Computed properties of Ti8Al (I4/mmm)

The starting structure is a calculated one from the Alexandria database (agm003300472).

How was it computed?
The geometry is from r2SCAN (our DFT code, 500 eV cutoff) under symmetry constraints. Single-point runs followed with the hybrid HSE06 (our DFT code) and the hybrid HSE03 (our DFT code). Values from PBEsol (our DFT code) follow a separate relaxation.

Computing times, on virtual CPUs of a shared AMD EPYC server
Method | k-points | One run
r2SCAN (our DFT code) | 8×8×8 | 48 s on 1 CPU
r2SCAN (VASP) | 8×8×8 | not given
PBEsol (our DFT code) | 8×8×8 | 34 s on 1 CPU
r2SCAN (our DFT code, second run) | 8×8×8 | 30 s on 1 CPU
HSE06 (our DFT code) | 8×8×8 | 50 s on 12 CPUs
HSE03 (our DFT code) | 8×8×8 | 53 s on 12 CPUs
One run is the wall time to compute the 9-atom cell from scratch, at fixed geometry with those k-points, plus any analysis of its bands, orbitals and charges, which differs between methods.

HSE06 tends to make a metal's bands too wide and its moments too large, so a GGA is often nearer to measurement. HSE03 tends to make a metal's bands too wide and its moments too large, so a GGA is often nearer to measurement. HSE03 is the screened hybrid HSE with about the range that was first printed for it, which is shorter than HSE06's. The density of states is a broadened average over interpolated bands, and can be 20% or more from the value at the Fermi level itself.

What does the calculation predict?
Formation energy (eV/atom): r2SCAN gives −0.093, PBEsol gives −0.093
Volume per atom (Å³): r2SCAN gives 17.05, PBEsol gives 16.48
Bulk modulus (GPa): PBEsol gives 117
Density of states at E_F (states/eV per atom): r2SCAN gives 1.10, HSE06 gives 0.68, PBEsol gives 1.21, HSE03 gives 0.82
Shear modulus (GPa): PBEsol gives 49
Debye temperature from elasticity (K): PBEsol gives 429
Highest phonon at Γ (cm⁻¹): PBEsol gives 302

It has no band gap in r2SCAN, and the states at the Fermi level are mainly Ti d. It has none in HSE06 or HSE03 either. The machine-learned potential SevenNet-0 has no result, as it relaxes the parent to another structure.

What is known of its stability?
At 0 K, PBEsol finds no imaginary vibration at the zone centre.

Where are the atoms?
The crystal is tetragonal, I4/mmm (No. 139), with a = 8.768 Å, c = 3.991 Å. Its sites are Al 2a (0, 0, 0); Ti 8h (0.334, 0.334, 0), 8i (0, 0.334, 0).